Crystal record: RbK2VO4 (P-1)

The starting structure is that of K3BiO4 (P-1), with Bi replaced by V, and the K on one of its sites replaced by Rb.

Method
VASP relaxed the atoms and the lattice in PBE+U, with PBE PAW potentials (O, K_sv, V_pv, Rb_sv), a 520 eV cutoff, Gaussian smearing of 0.05 eV, U = 3.25 eV on V d and 4×4×3 k-points along the computed cell's own vectors. r2SCAN was run once at that geometry, with no U, from the same starting spins. The spins are collinear and spin–orbit coupling is left out, so no moment has an orbital part. An atom's moment is the part within a sphere round it, so the atoms' moments needn't add up to the cell's.

Computing times, on virtual CPUs of a shared Intel Xeon server
Method | k-points | Work | Runs | Total CPU time
PBE+U (VASP) | 4×4×3 | 1 cell of 16 atoms, relaxed | 3 | 68 min
r2SCAN (VASP) | 4×4×3 | 1 cell of 16 atoms, fixed geometry | 1 | 67 min
A total includes any relaxation, mostly from another method's geometry, and further runs for band edges, spin states, other properties or references, whose cells and meshes can differ.

The atoms moved far, or the cell changed much in shape, as it relaxed. So its bonds may not be those of the starting structure. The PBE+U formation energy is against the pure elements, each relaxed by the same method but with no U on V. It includes the fitted corrections of Wang et al. (2021) that the Materials Project uses: −0.687 eV for each O and −1.700 eV for each V. In a test on known compounds, such values lay typically 0.05 eV per atom from measured enthalpies, and over 0.18 in one case of ten. It doesn't show whether the crystal is stable against other compounds.

Results
Property | Method and value
Net spin moment of the 16-atom cell | PBE+U gives 0.00 μB, r2SCAN gives 0.00 μB
Formation energy | PBE+U gives −2.304 eV/atom
Volume | PBE+U gives 19.65 Å³ per atom

In PBE+U the state given has no atom with a moment of 0.1 μB or more, and a gap at the computed k-points. Its spins started with sizes of 3 μB on V. The crystal was first relaxed from a start with parallel spins, and one other pattern of signs was then tried at that geometry. That ended with much the same moments as the first. An order that wasn't tried may lie lower. The relaxation kept the symmetry of the atoms and their starting spins. Any distortions of under 0.02 Å were then averaged out.

Structure
The crystal is triclinic (P-1). Its 16-atom cell in fractional coordinates:
a, b, c = 6.317, 6.308, 8.043 Å; α, β, γ = 83.81°, 89.08°, 99.09°
O 0.0233 0.9094 0.7246
O 0.9767 0.0906 0.2754
O 0.2417 0.68 0.9797
O 0.7583 0.32 0.0203
O 0.4754 0.9668 0.725
O 0.5246 0.0332 0.275
O 0.2474 0.5646 0.6419
O 0.7526 0.4354 0.3581
K 0.8352 0.2738 0.7013
K 0.6965 0.7803 0.5147
K 0.3035 0.2197 0.4853
K 0.1648 0.7262 0.2987
V 0.7569 0.2245 0.2313
V 0.2431 0.7755 0.7687
Rb 0.7198 0.7704 0.0134
Rb 0.2802 0.2296 0.9866

Spin moments in μB, in the same order of atoms:
PBE+U: 0.00 0.00 0.00 0.00 0.00 0.00 0.00 0.00 0.00 0.00 0.00 0.00 0.00 0.00 0.00 0.00
r2SCAN: 0.00 0.00 0.00 0.00 0.00 0.00 0.00 0.00 0.00 0.00 0.00 0.00 0.00 0.00 0.00 0.00